Computed properties of NaBaAs (P4/nmm)

The starting structure is a calculated one from the Alexandria database (agm005621605).

We optimised the atoms and lattice with plane-wave r2SCAN in VASP, keeping the symmetry. We then ran the hybrid HSE06 (VASP) on the result. For comparison we relaxed it with PBEsol (VASP).

Computing times, on virtual CPUs of a shared Intel Xeon server
Method | k-points | One run
r2SCAN (VASP) | 5×5×3 | not given
PBEsol (VASP) | 5×5×3 | not given
SCAN (GPAW) | 5×5×3 | 1.9 min on 2 CPUs
B3PW91 (VASP) | 3×3×2 | not given
HSE06 (VASP) | 3×3×2 | not given
One run is the wall time to compute the 6-atom cell from scratch, at fixed geometry with those k-points, plus any analysis of its bands, orbitals and charges, which differs between methods.

For the thermal conductivity, force constants were fitted to randomly displaced supercells, with k-meshes of their own, for the phonons' Boltzmann equation with three-phonon, four-phonon and isotope scattering. The crystal is perfect, ordered and at its 0 K volume, and conduction and scattering by electrons are left out. With r2SCAN or PBEsol, half of about 90 measured crystals came within a fifth and nine in ten within a factor of 2, not counting the softest and most anharmonic, for which no value is given. Heat that tunnels between modes is added, by Wigner's formula. Where no program gave Born charges under r2SCAN, PBEsol's were used, which in eleven tests changed a value by up to 4%. A learned potential lacks long-range dipole forces, and is typically 10 to 25% from DFT.

Property | r2SCAN | HSE06 | PBEsol
Band gap (eV) | 0.80 | 1.10 | 0.34
Formation energy (eV/atom) | −1.059 | n/a | −0.850
Volume per atom (Å³) | 30.26 | n/a | 29.51
Mean lattice thermal conductivity at 300 K (W/(m K)) | 1.93 | n/a | 1.91

In r2SCAN the gap is indirect; the valence edge is mainly As p; the conduction edge is mainly Ba d. The hybrid B3PW91 in the program VASP disagrees on the band gap, giving 1.55 eV.

At 0 K, PBEsol finds no imaginary vibration at the zone centre.

The crystal is tetragonal (P4/nmm). Its primitive cell in extended XYZ format, in Å:
6
Lattice="4.7749 0 0 0 4.7749 0 0 0 7.9629" pbc="T T T"
Na 0 0 0
Na 2.387 2.387 0
As 2.387 0 6.052
As 0 2.387 1.911
Ba 2.387 0 2.707
Ba 0 2.387 5.256